Relaxed structures: Zn2SnSe4

One point defect at a time was put into Zn2SnSe4: Se vacancy; Sn vacancy; Zn-on-Sn antisite. The perfect cell has 28 atoms. Its lattice was held, and the atoms relaxed.

Zn2SnSe4 (P-42m), relaxed in r2SCAN:
{"group": "P-42m", "cell": {"a": 5.668, "c": 5.569}, "sites": [["Se", "4n", 0.2296, 0.2296, 0.2568], ["Sn", "1b", 0.5, 0.5, 0.5], ["Zn", "2e", 0, 0.5, 0]]}

A neutral Se vacancy in Zn2SnSe4 (P-42m), 28-atom cell, relaxed in r2SCAN:
27
Lattice="-5.6684 -5.6684 -5.5693 5.6684 5.6684 -5.5693 5.6684 -5.6684 5.5693" pbc="T T T"
Se 1.253 -1.313 -9.622
Sn -2.83 -2.838 -8.347
Zn 0.332 -2.516 -5.811
Zn 2.798 0.094 -5.573
Zn 5.574 2.87 -5.573
Zn 5.681 -2.714 -5.47
Se 4.36 -4.36 -4.161
Se 1.284 -6.953 -4.091
Se 1.313 -1.253 -4.053
Se 4.378 1.29 -4.094
Se 6.997 -1.328 -4
Sn -2.548 -3.121 -3.066
Sn 2.845 -2.883 -2.774
Se -1.325 -6.929 -1.408
Se 4.298 -6.929 -1.382
Se 1.261 -4.343 -1.408
Se 6.995 -4.318 -1.434
Se 4.356 -1.295 -1.407
Se 6.963 1.313 -1.407
Zn 2.516 -0.332 -0.242
Zn 5.743 -2.845 -0.003
Zn 8.514 -0.075 -0.003
Zn 2.714 -5.681 0.099
Se 4.36 -4.36 1.408
Sn 2.883 -2.845 2.795
Se 4.318 -6.995 4.136
Se 6.929 -4.298 4.187

A neutral Se vacancy in Zn2SnSe4 (P-42m), 28-atom cell, relaxed in PBEsol:
27
Lattice="-5.5878 -5.5878 -5.5475 5.5878 5.5878 -5.5475 5.5878 -5.5878 5.5475" pbc="T T T"
Se 1.206 -1.258 -9.565
Sn -2.79 -2.798 -8.311
Zn 0.322 -2.487 -5.777
Zn 5.603 -2.683 -5.455
Zn 2.759 0.086 -5.544
Zn 5.502 2.828 -5.544
Se 1.236 -6.823 -4.063
Se 4.331 -4.333 -4.135
Se 4.35 1.238 -4.064
Se 6.876 -1.288 -3.966
Se 1.258 -1.206 -4.017
Sn -2.503 -3.085 -3.066
Sn -2.747 -8.395 -2.758
Sn 2.807 -2.841 -2.758
Se -1.271 -6.799 -1.411
Se 4.272 -6.778 -1.407
Se 1.211 -4.316 -1.411
Se 6.871 -4.286 -1.447
Se 4.332 -1.238 -1.411
Se 6.826 1.255 -1.411
Zn 2.487 -0.322 -0.23
Zn 5.662 -2.799 -0.002
Zn 8.387 -0.074 -0.002
Zn 2.683 -5.603 0.093
Se 4.333 -4.331 1.413
Se 4.286 -6.871 4.1
Se 6.778 -4.272 4.141

A neutral Sn vacancy in Zn2SnSe4 (P-42m), 28-atom cell, relaxed in r2SCAN:
{"group": "I-42m", "cell": {"a": 11.337, "c": 11.139}, "sites": [["Se", "8i", 0.0756, 0.0756, 0.6432], ["Se", "8i", 0.1437, 0.1437, 0.1019], ["Se", "16j", 0.133, 0.3626, 0.3752], ["Sn", "2a", 0, 0, 0], ["Sn", "4c", 0, 0.5, 0], ["Zn", "16j", 0.0056, 0.244, 0.2382]]}

A neutral Sn vacancy in Zn2SnSe4 (P-42m), 28-atom cell, relaxed in PBEsol:
{"group": "I-42m", "cell": {"a": 11.176, "c": 11.095}, "sites": [["Se", "8i", 0.0764, 0.0764, 0.6411], ["Se", "8i", 0.1462, 0.1462, 0.1012], ["Se", "16j", 0.1357, 0.3593, 0.3762], ["Sn", "2a", 0, 0, 0], ["Sn", "4c", 0, 0.5, 0], ["Zn", "16j", 0.0051, 0.2441, 0.2379]]}

A neutral Zn-on-Sn antisite in Zn2SnSe4 (P-42m), 28-atom cell, relaxed in r2SCAN:
{"group": "I-42m", "cell": {"a": 11.337, "c": 11.139}, "sites": [["Se", "8i", 0.1273, 0.1273, 0.6214], ["Se", "8i", 0.1356, 0.1356, 0.1218], ["Se", "16j", 0.1346, 0.3644, 0.3779], ["Sn", "2a", 0, 0, 0], ["Sn", "4c", 0, 0.5, 0], ["Zn", "2b", 0, 0, 0.5], ["Zn", "16j", 0.0029, 0.2472, 0.7476]]}

A neutral Zn-on-Sn antisite in Zn2SnSe4 (P-42m), 28-atom cell, relaxed in PBEsol:
{"group": "I-42m", "cell": {"a": 11.176, "c": 11.095}, "sites": [["Se", "8i", 0.1297, 0.1297, 0.6192], ["Se", "8i", 0.1388, 0.1388, 0.1204], ["Se", "16j", 0.1378, 0.3617, 0.3789], ["Sn", "2a", 0, 0, 0], ["Sn", "4c", 0, 0.5, 0], ["Zn", "2b", 0, 0, 0.5], ["Zn", "16j", 0.0025, 0.2471, 0.7477]]}
